Relaxed structures: Ag15In4Sn

One point defect at a time was put into Ag15In4Sn: In vacancy (site 1 of 2); In vacancy (site 2 of 2). The perfect cell has 40 atoms. Its lattice was held, and the atoms relaxed.

Ag15In4Sn (P4/mmm), relaxed in r2SCAN:
{"group": "P4/mmm", "cell": {"a": 4.237, "c": 20.554}, "sites": [["Ag", "1a", 0, 0, 0], ["Ag", "2e", 0, 0.5, 0.5], ["Ag", "2g", 0, 0, 0.2016], ["Ag", "2g", 0, 0, 0.4005], ["Ag", "4i", 0, 0.5, 0.1019], ["Ag", "4i", 0, 0.5, 0.3013], ["In", "2h", 0.5, 0.5, 0.2017], ["In", "2h", 0.5, 0.5, 0.4007], ["Sn", "1c", 0.5, 0.5, 0]]}

Ag15In4Sn (P4/mmm), relaxed in PBEsol:
{"group": "P4/mmm", "cell": {"a": 4.171, "c": 20.489}, "sites": [["Ag", "1a", 0, 0, 0], ["Ag", "2e", 0, 0.5, 0.5], ["Ag", "2g", 0, 0, 0.2015], ["Ag", "2g", 0, 0, 0.4006], ["Ag", "4i", 0, 0.5, 0.1017], ["Ag", "4i", 0, 0.5, 0.3012], ["In", "2h", 0.5, 0.5, 0.2017], ["In", "2h", 0.5, 0.5, 0.4006], ["Sn", "1c", 0.5, 0.5, 0]]}

Ag15In4Sn (P4/mmm), relaxed in r2SCAN+rVV10:
{"group": "P4/mmm", "cell": {"a": 4.2, "c": 20.498}, "sites": [["Ag", "1a", 0, 0, 0], ["Ag", "2e", 0, 0.5, 0.5], ["Ag", "2g", 0, 0, 0.2015], ["Ag", "2g", 0, 0, 0.4005], ["Ag", "4i", 0, 0.5, 0.1018], ["Ag", "4i", 0, 0.5, 0.3013], ["In", "2h", 0.5, 0.5, 0.2017], ["In", "2h", 0.5, 0.5, 0.4006], ["Sn", "1c", 0.5, 0.5, 0]]}

A neutral In vacancy (site 1 of 2) in Ag15In4Sn (P4/mmm), 40-atom cell, relaxed in r2SCAN:
{"group": "I4mm", "cell": {"a": 5.992, "c": 41.108}, "sites": [["Ag", "4b", 0, 0.5, 0.0016], ["Ag", "4b", 0, 0.5, 0.1006], ["Ag", "4b", 0, 0.5, 0.1986], ["Ag", "4b", 0, 0.5, 0.2992], ["Ag", "4b", 0, 0.5, 0.4001], ["Ag", "8c", 0.2453, 0.2453, 0.1484], ["Ag", "8c", 0.2459, 0.2459, 0.0529], ["Ag", "8c", 0.2487, 0.2487, 0.2488], ["Ag", "8c", 0.2489, 0.2489, 0.9505], ["Ag", "8c", 0.2498, 0.2498, 0.8495], ["In", "2a", 0, 0, 0.198], ["In", "2a", 0, 0, 0.2994], ["In", "2a", 0, 0, 0.4003], ["In", "2a", 0, 0, 0.6008], ["In", "2a", 0, 0, 0.6988], ["In", "2a", 0, 0, 0.7987], ["In", "2a", 0, 0, 0.8998], ["Sn", "2a", 0, 0, 0.0025], ["Sn", "2a", 0, 0, 0.5011]]}

A neutral In vacancy (site 1 of 2) in Ag15In4Sn (P4/mmm), 40-atom cell, relaxed in PBEsol:
{"group": "I4mm", "cell": {"a": 5.899, "c": 40.979}, "sites": [["Ag", "4b", 0, 0.5, 0.0017], ["Ag", "4b", 0, 0.5, 0.1005], ["Ag", "4b", 0, 0.5, 0.1985], ["Ag", "4b", 0, 0.5, 0.2992], ["Ag", "4b", 0, 0.5, 0.4001], ["Ag", "8c", 0.2455, 0.2455, 0.1484], ["Ag", "8c", 0.2458, 0.2458, 0.0528], ["Ag", "8c", 0.2492, 0.2492, 0.2488], ["Ag", "8c", 0.2493, 0.2493, 0.9505], ["Ag", "8c", 0.25, 0.25, 0.8496], ["In", "2a", 0, 0, 0.1983], ["In", "2a", 0, 0, 0.2993], ["In", "2a", 0, 0, 0.4003], ["In", "2a", 0, 0, 0.6007], ["In", "2a", 0, 0, 0.6986], ["In", "2a", 0, 0, 0.7989], ["In", "2a", 0, 0, 0.8999], ["Sn", "2a", 0, 0, 0.0021], ["Sn", "2a", 0, 0, 0.5015]]}

A neutral In vacancy (site 1 of 2) in Ag15In4Sn (P4/mmm), 40-atom cell, relaxed in r2SCAN+rVV10:
{"group": "I4mm", "cell": {"a": 5.939, "c": 40.995}, "sites": [["Ag", "4b", 0, 0.5, 0.0017], ["Ag", "4b", 0, 0.5, 0.1006], ["Ag", "4b", 0, 0.5, 0.1985], ["Ag", "4b", 0, 0.5, 0.2992], ["Ag", "4b", 0, 0.5, 0.4001], ["Ag", "8c", 0.245, 0.245, 0.1483], ["Ag", "8c", 0.2455, 0.2455, 0.0529], ["Ag", "8c", 0.249, 0.249, 0.2487], ["Ag", "8c", 0.2492, 0.2492, 0.9505], ["Ag", "8c", 0.2499, 0.2499, 0.8495], ["In", "2a", 0, 0, 0.1982], ["In", "2a", 0, 0, 0.2993], ["In", "2a", 0, 0, 0.4003], ["In", "2a", 0, 0, 0.6008], ["In", "2a", 0, 0, 0.6986], ["In", "2a", 0, 0, 0.7988], ["In", "2a", 0, 0, 0.8998], ["Sn", "2a", 0, 0, 0.0023], ["Sn", "2a", 0, 0, 0.5013]]}

A neutral In vacancy (site 2 of 2) in Ag15In4Sn (P4/mmm), 40-atom cell, relaxed in r2SCAN:
{"group": "I4mm", "cell": {"a": 5.992, "c": 41.108}, "sites": [["Ag", "4b", 0, 0.5, 0.0006], ["Ag", "4b", 0, 0.5, 0.1024], ["Ag", "4b", 0, 0.5, 0.2003], ["Ag", "4b", 0, 0.5, 0.2981], ["Ag", "4b", 0, 0.5, 0.3987], ["Ag", "8c", 0.2451, 0.2451, 0.1527], ["Ag", "8c", 0.2452, 0.2452, 0.2479], ["Ag", "8c", 0.2487, 0.2487, 0.0522], ["Ag", "8c", 0.249, 0.249, 0.3481], ["Ag", "8c", 0.2499, 0.2499, 0.9491], ["In", "2a", 0, 0, 0.1031], ["In", "2a", 0, 0, 0.2975], ["In", "2a", 0, 0, 0.3988], ["In", "2a", 0, 0, 0.6024], ["In", "2a", 0, 0, 0.7003], ["In", "2a", 0, 0, 0.798], ["In", "2a", 0, 0, 0.8983], ["Sn", "2a", 0, 0, 0.0002], ["Sn", "2a", 0, 0, 0.5011]]}

A neutral In vacancy (site 2 of 2) in Ag15In4Sn (P4/mmm), 40-atom cell, relaxed in PBEsol:
{"group": "I4mm", "cell": {"a": 5.899, "c": 40.979}, "sites": [["Ag", "4b", 0, 0.5, 0.0006], ["Ag", "4b", 0, 0.5, 0.1024], ["Ag", "4b", 0, 0.5, 0.2003], ["Ag", "4b", 0, 0.5, 0.298], ["Ag", "4b", 0, 0.5, 0.3987], ["Ag", "8c", 0.2453, 0.2453, 0.1527], ["Ag", "8c", 0.2453, 0.2453, 0.2479], ["Ag", "8c", 0.2493, 0.2493, 0.0521], ["Ag", "8c", 0.2494, 0.2494, 0.3482], ["Ag", "8c", 0.2499, 0.2499, 0.9492], ["In", "2a", 0, 0, 0.1027], ["In", "2a", 0, 0, 0.2978], ["In", "2a", 0, 0, 0.3987], ["In", "2a", 0, 0, 0.6026], ["In", "2a", 0, 0, 0.7003], ["In", "2a", 0, 0, 0.7979], ["In", "2a", 0, 0, 0.8984], ["Sn", "2a", 0, 0, 0.0004], ["Sn", "2a", 0, 0, 0.5009]]}

A neutral In vacancy (site 2 of 2) in Ag15In4Sn (P4/mmm), 40-atom cell, relaxed in r2SCAN+rVV10:
{"group": "I4mm", "cell": {"a": 5.939, "c": 40.995}, "sites": [["Ag", "4b", 0, 0.5, 0.0006], ["Ag", "4b", 0, 0.5, 0.1024], ["Ag", "4b", 0, 0.5, 0.2003], ["Ag", "4b", 0, 0.5, 0.298], ["Ag", "4b", 0, 0.5, 0.3987], ["Ag", "8c", 0.2449, 0.2449, 0.1528], ["Ag", "8c", 0.2449, 0.2449, 0.2478], ["Ag", "8c", 0.2491, 0.2491, 0.0522], ["Ag", "8c", 0.2492, 0.2492, 0.3481], ["Ag", "8c", 0.2499, 0.2499, 0.9491], ["In", "2a", 0, 0, 0.1029], ["In", "2a", 0, 0, 0.2976], ["In", "2a", 0, 0, 0.3987], ["In", "2a", 0, 0, 0.6026], ["In", "2a", 0, 0, 0.7003], ["In", "2a", 0, 0, 0.7978], ["In", "2a", 0, 0, 0.8983], ["Sn", "2a", 0, 0, 0.0003], ["Sn", "2a", 0, 0, 0.501]]}
